Ge4Sb3Br3 (P21/m)

The starting structure is that of Sn2S3 (Pnma), with S replaced by equal parts of Sb and Br and Sn replaced by Ge in one ordered arrangement.

Method
Structure relaxed by rev-vdW-DF2 in the program VASP.

Computing times, on virtual CPUs of a shared server
Method | k-points | One run
rev-vdW-DF2 (VASP) | 3×7×2 | not given
r2SCAN (GPAW) | 3×7×2 | 11 min on 8 CPUs
HSE06 (VASP) | 2×4×1 | not given
One run is the wall time to compute the 20-atom cell from scratch, at fixed geometry with those k-points, plus any analysis of its bands, orbitals and charges, which differs between methods.

The density of states is a broadened average over interpolated bands, and can be 20% or more from the value at the Fermi level itself. The formation energy's elemental references include the Br2 molecule.

Structure
The crystal is monoclinic (P21/m). Its primitive cell in POSCAR format:
Ge4Sb3Br3
1.0
10.2819 0 0.7105
0 4.0632 0
1.1639 0 14.0208
Ge Br Sb
8 6 6
Direct
0.3811 0.75 0.5871
0.6189 0.25 0.4129
0.8089 0.75 0.9706
0.1911 0.25 0.0294
0.9663 0.75 0.3537
0.0337 0.25 0.6463
0.4131 0.75 0.2019
0.5869 0.25 0.7981
0.014 0.75 0.1102
0.986 0.25 0.8898
0.844 0.75 0.5239
0.156 0.25 0.4761
0.3562 0.75 0.9494
0.6438 0.25 0.0506
0.4539 0.75 0.3905
0.5461 0.25 0.6095
0.1744 0.75 0.7195
0.8256 0.25 0.2805
0.7584 0.75 0.776
0.2416 0.25 0.224

Properties
Method | Formation energy (eV/atom) | Volume per atom (Å³) | Density of states within 0.4 eV of E_F (states/eV per atom)
rev-vdW-DF2 | −0.150 | 29.12 | 0.43

It has no band gap in rev-vdW-DF2, and the states at the Fermi level are mainly Sb p and Ge p.